Relaxed structures: Sr6AuN

In Sr6AuN, one N atom in 4 was replaced by C or S. All runs used one cell of 32 atoms, in which the atoms and the lattice relaxed.

Sr6AuN (C2/m), relaxed in r2SCAN+D4+SOC:
{"group": "C2/m", "cell": {"a": 7.307, "b": 12.617, "c": 7.133, "beta": 106.59}, "sites": [["Au", "2a", 0, 0, 0], ["N", "2d", 0, 0.5, 0.5], ["Sr", "4i", 0.2427, 0.5, 0.2897], ["Sr", "8j", 0.2046, 0.352, 0.7346]]}

Sr6AuN (C2/m), relaxed in HSE06:
{"group": "C2/m", "cell": {"a": 7.372, "b": 12.654, "c": 7.181, "beta": 106.21}, "sites": [["Au", "2a", 0, 0, 0], ["N", "2d", 0, 0.5, 0.5], ["Sr", "4i", 0.2419, 0.5, 0.2917], ["Sr", "8j", 0.2014, 0.3519, 0.7327]]}

Sr6AuN (C2/m), relaxed in HISS:
{"group": "C2/m", "cell": {"a": 7.382, "b": 12.67, "c": 7.18, "beta": 106.07}, "sites": [["Au", "2a", 0, 0, 0], ["N", "2d", 0, 0.5, 0.5], ["Sr", "4i", 0.2421, 0.5, 0.2933], ["Sr", "8j", 0.1997, 0.3525, 0.7327]]}

C substituting for N in Sr6AuN (C2/m), 1 in 4, relaxed in r2SCAN:
{"group": "C2/m", "cell": {"a": 17.956, "b": 12.73, "c": 14.153, "beta": 127.09}, "sites": [["Au", "4i", 0.1227, 0, 0.3749], ["Au", "4i", 0.1252, 0.5, 0.876], ["C", "2d", 0, 0.5, 0.5], ["N", "2a", 0, 0, 0], ["N", "4i", 0.2488, 0.5, 0.2482], ["Sr", "4i", 0.0774, 0.5, 0.1824], ["Sr", "4i", 0.0775, 0, 0.6832], ["Sr", "4i", 0.1727, 0, 0.0672], ["Sr", "4i", 0.1771, 0.5, 0.5689], ["Sr", "8j", 0.0444, 0.1473, 0.1607], ["Sr", "8j", 0.0451, 0.3493, 0.6638], ["Sr", "8j", 0.205, 0.3524, 0.0884], ["Sr", "8j", 0.2054, 0.1472, 0.5901]]}

C substituting for N in Sr6AuN (C2/m), 1 in 4, relaxed in PBEsol:
{"group": "C2/m", "cell": {"a": 17.725, "b": 12.431, "c": 13.961, "beta": 127.05}, "sites": [["Au", "4i", 0.1227, 0, 0.3749], ["Au", "4i", 0.1251, 0.5, 0.8757], ["C", "2d", 0, 0.5, 0.5], ["N", "2a", 0, 0, 0], ["N", "4i", 0.2486, 0.5, 0.2485], ["Sr", "4i", 0.0762, 0.5, 0.1818], ["Sr", "4i", 0.0766, 0, 0.6826], ["Sr", "4i", 0.1736, 0, 0.0673], ["Sr", "4i", 0.1779, 0.5, 0.5696], ["Sr", "8j", 0.0443, 0.1489, 0.1604], ["Sr", "8j", 0.0451, 0.3478, 0.6635], ["Sr", "8j", 0.205, 0.3509, 0.0887], ["Sr", "8j", 0.2055, 0.1489, 0.5902]]}

C substituting for N in Sr6AuN (C2/m), 1 in 4, relaxed in r2SCAN+D4+SOC:
{"group": "C2/m", "cell": {"a": 17.895, "b": 12.681, "c": 14.1, "beta": 127.09}, "sites": [["Au", "4i", 0.1227, 0, 0.3748], ["Au", "4i", 0.1251, 0.5, 0.8762], ["C", "2d", 0, 0.5, 0.5], ["N", "2a", 0, 0, 0], ["N", "4i", 0.2489, 0.5, 0.2485], ["Sr", "4i", 0.0769, 0.5, 0.1821], ["Sr", "4i", 0.0771, 0, 0.6829], ["Sr", "4i", 0.1734, 0, 0.0677], ["Sr", "4i", 0.1777, 0.5, 0.5695], ["Sr", "8j", 0.0442, 0.1474, 0.1608], ["Sr", "8j", 0.045, 0.3493, 0.6641], ["Sr", "8j", 0.2049, 0.3523, 0.0881], ["Sr", "8j", 0.2052, 0.1474, 0.5896]]}

C substituting for N in Sr6AuN (C2/m), 1 in 4, relaxed in HSE06:
{"group": "C2/m", "cell": {"a": 17.999, "b": 12.719, "c": 14.25, "beta": 126.97}, "sites": [["Au", "4i", 0.1228, 0, 0.3748], ["Au", "4i", 0.1253, 0.5, 0.8764], ["C", "2d", 0, 0.5, 0.5], ["N", "2a", 0, 0, 0], ["N", "4i", 0.2486, 0.5, 0.248], ["Sr", "4i", 0.0777, 0, 0.6826], ["Sr", "4i", 0.0778, 0.5, 0.1815], ["Sr", "4i", 0.1722, 0, 0.0675], ["Sr", "4i", 0.1765, 0.5, 0.5694], ["Sr", "8j", 0.0434, 0.1474, 0.159], ["Sr", "8j", 0.0438, 0.3496, 0.6616], ["Sr", "8j", 0.2063, 0.3521, 0.0903], ["Sr", "8j", 0.2066, 0.1472, 0.5918]]}

S substituting for N in Sr6AuN (C2/m), 1 in 4, relaxed in r2SCAN:
{"group": "C2/m", "cell": {"a": 18.141, "b": 12.784, "c": 14.228, "beta": 127.32}, "sites": [["Au", "4i", 0.1164, 0, 0.3739], ["Au", "4i", 0.1243, 0.5, 0.8755], ["N", "2a", 0, 0, 0], ["N", "4i", 0.2474, 0.5, 0.2487], ["S", "2d", 0, 0.5, 0.5], ["Sr", "4i", 0.0773, 0.5, 0.1841], ["Sr", "4i", 0.0815, 0, 0.6848], ["Sr", "4i", 0.1735, 0, 0.0633], ["Sr", "4i", 0.1908, 0.5, 0.574], ["Sr", "8j", 0.0465, 0.1449, 0.1601], ["Sr", "8j", 0.0492, 0.3352, 0.6816], ["Sr", "8j", 0.2015, 0.3531, 0.0872], ["Sr", "8j", 0.2051, 0.1473, 0.5902]]}

S substituting for N in Sr6AuN (C2/m), 1 in 4, relaxed in PBEsol:
{"group": "C2/m", "cell": {"a": 17.907, "b": 12.498, "c": 14.027, "beta": 127.34}, "sites": [["Au", "4i", 0.1161, 0, 0.3739], ["Au", "4i", 0.1242, 0.5, 0.8747], ["N", "2a", 0, 0, 0], ["N", "4i", 0.247, 0.5, 0.2486], ["S", "2d", 0, 0.5, 0.5], ["Sr", "4i", 0.0761, 0.5, 0.1837], ["Sr", "4i", 0.081, 0, 0.6845], ["Sr", "4i", 0.1746, 0, 0.0633], ["Sr", "4i", 0.1917, 0.5, 0.5747], ["Sr", "8j", 0.0467, 0.1463, 0.1601], ["Sr", "8j", 0.0489, 0.3329, 0.6809], ["Sr", "8j", 0.2011, 0.3516, 0.0869], ["Sr", "8j", 0.2053, 0.1489, 0.5905]]}

S substituting for N in Sr6AuN (C2/m), 1 in 4, relaxed in r2SCAN+D4+SOC:
{"group": "C2/m", "cell": {"a": 18.078, "b": 12.739, "c": 14.177, "beta": 127.34}, "sites": [["Au", "4i", 0.1163, 0, 0.3738], ["Au", "4i", 0.1243, 0.5, 0.8757], ["N", "2a", 0, 0, 0], ["N", "4i", 0.2475, 0.5, 0.2489], ["S", "2d", 0, 0.5, 0.5], ["Sr", "4i", 0.0768, 0.5, 0.1837], ["Sr", "4i", 0.0809, 0, 0.6843], ["Sr", "4i", 0.1742, 0, 0.0635], ["Sr", "4i", 0.1913, 0.5, 0.5745], ["Sr", "8j", 0.0465, 0.1449, 0.1604], ["Sr", "8j", 0.0492, 0.3353, 0.682], ["Sr", "8j", 0.2015, 0.353, 0.087], ["Sr", "8j", 0.205, 0.1474, 0.5897]]}

S substituting for N in Sr6AuN (C2/m), 1 in 4, relaxed in HSE06:
{"group": "C2/m", "cell": {"a": 18.183, "b": 12.784, "c": 14.317, "beta": 127.21}, "sites": [["Au", "4i", 0.1159, 0, 0.3739], ["Au", "4i", 0.1242, 0.5, 0.8752], ["N", "2a", 0, 0, 0], ["N", "4i", 0.2471, 0.5, 0.2485], ["S", "2d", 0, 0.5, 0.5], ["Sr", "4i", 0.0775, 0.5, 0.1836], ["Sr", "4i", 0.0823, 0, 0.6848], ["Sr", "4i", 0.1734, 0, 0.0635], ["Sr", "4i", 0.1909, 0.5, 0.5747], ["Sr", "8j", 0.0459, 0.1446, 0.1586], ["Sr", "8j", 0.0483, 0.3346, 0.6802], ["Sr", "8j", 0.202, 0.3532, 0.0884], ["Sr", "8j", 0.2062, 0.1472, 0.5919]]}

S substituting for N in Sr6AuN (C2/m), 1 in 4, relaxed in HISS:
{"group": "C2/m", "cell": {"a": 18.178, "b": 12.807, "c": 14.341, "beta": 127.13}, "sites": [["Au", "4i", 0.1157, 0, 0.3739], ["Au", "4i", 0.1243, 0.5, 0.8753], ["N", "2a", 0, 0, 0], ["N", "4i", 0.2471, 0.5, 0.2484], ["S", "2d", 0, 0.5, 0.5], ["Sr", "4i", 0.0779, 0.5, 0.1832], ["Sr", "4i", 0.0826, 0, 0.6844], ["Sr", "4i", 0.1729, 0, 0.0638], ["Sr", "4i", 0.1908, 0.5, 0.5752], ["Sr", "8j", 0.0452, 0.1441, 0.1578], ["Sr", "8j", 0.0475, 0.3352, 0.6795], ["Sr", "8j", 0.2028, 0.3538, 0.0892], ["Sr", "8j", 0.207, 0.1466, 0.5927]]}
